Trigonal NaAgGa2O4 from first principles

NaAgGa2O4 was built from AgGaO2 (R-3m) by making a 1 + 1 superlattice of Ag and Na (0001) planes.

Structure relaxed by PBEsol in the program VASP. Also run on that structure: the hybrid HSE06 (VASP). Relaxed separately: the machine-learned potential MACE-MPA-0 and r2SCAN (VASP).

Computing times, on virtual CPUs of a shared Intel Xeon server
Method | k-points | One run
PBEsol (VASP) | 10×10×10 | 2 min on 2 CPUs
r2SCAN (VASP) | 10×10×10 | 2.6 min on 4 CPUs
rMGGAC (VASP) | 10×10×10 | 23 min on 4 CPUs
B3LYP (VASP) | 5×5×5 | 18 min on 16 CPUs
HSE06 (VASP) | 5×5×5 | 15 min on 16 CPUs
MACE-MPA-0 | n/a | under 1 s on 1 CPU
One run is the wall time to compute the 8-atom cell from scratch, at fixed geometry with those k-points, plus any analysis of its bands, orbitals and charges, which differs between methods. Semilocal runs correct the energies, forces and stresses of B3LYP (VASP) and HSE06 (VASP) for a coarse k-mesh, and a single run's time leaves them out.

A machine-learned potential finds that this structure, once disturbed, distorts and gains at least 148 meV per atom. Optical values are for the mean permittivity over polarisations, from direct transitions, broadened by 0.1 eV or more, and lack excitons, local fields and phonons. They have a k-mesh of their own (14×14×14), which can leave them a few per cent off. For HSE06 they come from the transitions of PBEsol, all moved by the difference between the direct gaps, which can jump by a few tenths of an eV where that gap changes its k-point or its bands. The onset of absorption is not the band gap. In tests on known crystals, it was typically 23% too low in PBEsol and 8% too low in r2SCAN, but 9% too high with the hybrid HSE06. In tests on transparent crystals, the index at 589 nm was typically 11% too high in PBEsol and 6% too high in r2SCAN, and 3 or 4% off with the hybrid HSE06. In tests on known crystals, the index and extinction at 193 nm were typically 0.1 off, and at times 0.6. A method whose gap is too narrow can find absorption in a crystal that is really transparent at that wavelength. The HSE06 k-mesh is coarse, which can put its gap about 0.1 eV off.

Band gap (eV): PBEsol gives 0.17, HSE06 gives 1.49, r2SCAN gives 0.64
Formation energy (eV/atom): PBEsol gives −1.472, MACE-MPA-0 gives −1.526, r2SCAN gives −1.597
Volume per atom (Å³): PBEsol gives 12.13, MACE-MPA-0 gives 12.60, r2SCAN gives 12.15
Onset of strong absorption (10 per μm), in eV: PBEsol gives 2.96, HSE06 gives 4.41, r2SCAN gives 3.49
Reflectance at 589 nm (%): PBEsol gives 19.0, HSE06 gives 13.4, r2SCAN gives 15.6
Refractive index at 589 nm: PBEsol gives 2.53, HSE06 gives 2.16, r2SCAN gives 2.30
Extinction coefficient at 193 nm: PBEsol gives 0.54, HSE06 gives 1.42, r2SCAN gives 0.57
Harmonic-mean electron mass (m_e): HSE06 gives 0.364, r2SCAN gives 0.335

The hybrid B3LYP in the program VASP disagrees on the band gap, giving 1.89 eV.

At 0 K, MACE-MPA-0 finds it unstable, with imaginary vibration at the zone centre (down to 125i cm⁻¹).

The crystal is trigonal, R-3m (No. 166, hexagonal axes), with a = 3.006 Å, c = 37.197 Å. Its sites are O 6c (0, 0, 0.0562), 6c (0, 0, 0.4441); Ga 6c (0, 0, 0.2494); Na 3a (0, 0, 0); Ag 3b (0, 0, 1/2). Ga has 6 O at 2.00 to 2.02 Å.